Monoclinic VMn6SbO12 from first principles

The starting structure is that of BiMn7O12 (C2/m), with the Mn on one of its sites replaced by V, and Bi replaced by Sb.

VASP relaxed the atoms and the lattice in PBE+U, with PBE PAW potentials (O, V_pv, Mn_pv, Sb), a 520 eV cutoff, Gaussian smearing of 0.05 eV, U = 3.25 eV on V d, U = 3.9 eV on Mn d and 4×4×5 k-points along the computed cell's own vectors. r2SCAN was run once at that geometry, with no U, from the same starting spins. The spins are collinear and spin–orbit coupling is left out, so no moment has an orbital part. An atom's moment is the part within a sphere round it, so the atoms' moments needn't add up to the cell's. In a test, such moments on V to Ni lay typically 0.2 to 0.4 μB from measured ordered moments. In a test, a search of spin orders like the one below ended with antiparallel spins for three in four known antiferromagnets, and with parallel ones for seven in eight ferromagnets.

Computing times, on virtual CPUs of a shared Intel Xeon server
Method | k-points | Work | Runs | Total CPU time
PBE+U (VASP) | 4×4×5 | 1 cell of 20 atoms, relaxed | 6 | 5.1 h
r2SCAN (VASP) | 4×4×5 | 1 cell of 20 atoms, fixed geometry | 1 | 1.7 h
A total includes any relaxation, mostly from another method's geometry, and further runs for band edges, spin states, other properties or references, whose cells and meshes can differ.

A machine-learned potential finds that the relaxed structure, once disturbed, distorts and gains about 47 meV per atom or more. In a metal, r2SCAN tends to overstate moments. The PBE+U formation energy is against the pure elements, each relaxed by the same method but with no U on V or Mn. It includes the fitted corrections of Wang et al. (2021) that the Materials Project uses: −0.687 eV for each O, −1.700 eV for each V and −1.668 eV for each Mn. In a test on known compounds, such values lay typically 0.05 eV per atom from measured enthalpies, and over 0.18 in one case of ten. It doesn't show whether the crystal is stable against other compounds.

The crystal is monoclinic (C2/m). Its 20-atom cell in JSON:
{"lattice_angstrom": [[5.2963, -3.9429, 0.0958], [5.2963, 3.9429, 0.0958], [-5.1956, 0.0, 5.1245]], "species": ["O", "O", "O", "O", "O", "O", "O", "O", "O", "O", "O", "O", "V", "Mn", "Mn", "Mn", "Mn", "Mn", "Mn", "Sb"], "fractional": [[0.1772, 0.8466, 0.3104], [0.1534, 0.8228, 0.6896], [0.8228, 0.1534, 0.6896], [0.8466, 0.1772, 0.3104], [0.7177, 0.7177, 0.861], [0.2823, 0.2823, 0.139], [0.3649, 0.3649, 0.5853], [0.6351, 0.6351, 0.4147], [0.8647, 0.4949, 0.1684], [0.5051, 0.1353, 0.8316], [0.1353, 0.5051, 0.8316], [0.4949, 0.8647, 0.1684], [0.5, 0.5, 0.0], [0.5, 0.5, 0.5], [0.0, 0.0, 0.5], [0.0, 0.5, 0.0], [0.5, 0.0, 0.0], [0.5, 0.0, 0.5], [0.0, 0.5, 0.5], [0.0, 0.0, 0.0]]}

Spin moments in μB, in the same order of atoms:
PBE+U: −0.07 −0.07 −0.07 −0.07 −0.05 −0.05 −0.06 −0.06 −0.06 −0.06 −0.06 −0.06 1.89 3.93 4.04 3.97 3.97 4.00 4.00 0.04
r2SCAN: 0.00 0.00 0.00 0.00 0.01 0.01 0.00 0.00 −0.01 −0.01 −0.01 −0.01 1.81 3.80 3.92 3.83 3.83 3.87 3.87 0.04

Net spin moment of the 20-atom cell: PBE+U gives 26.00 μB, r2SCAN gives 26.00 μB
Formation energy: PBE+U gives −1.943 eV/atom
Volume: PBE+U gives 10.90 Å³ per atom

In PBE+U the state given has parallel spins, and no gap or one of under 0.1 eV. Its spins started with sizes of 3 μB on V and 5 μB on Mn. The crystal was first relaxed from a start with parallel spins, and two other patterns of signs were then tried at that geometry. The first state is the one given. The nearest other had antiparallel spins that don't cancel, with a net moment of 6.00 μB for this cell, and lay 61 meV per atom of Mn or V above it. An order that wasn't tried may lie lower. The relaxation kept the symmetry of the atoms and their starting spins. Any distortions of under 0.02 Å were then averaged out.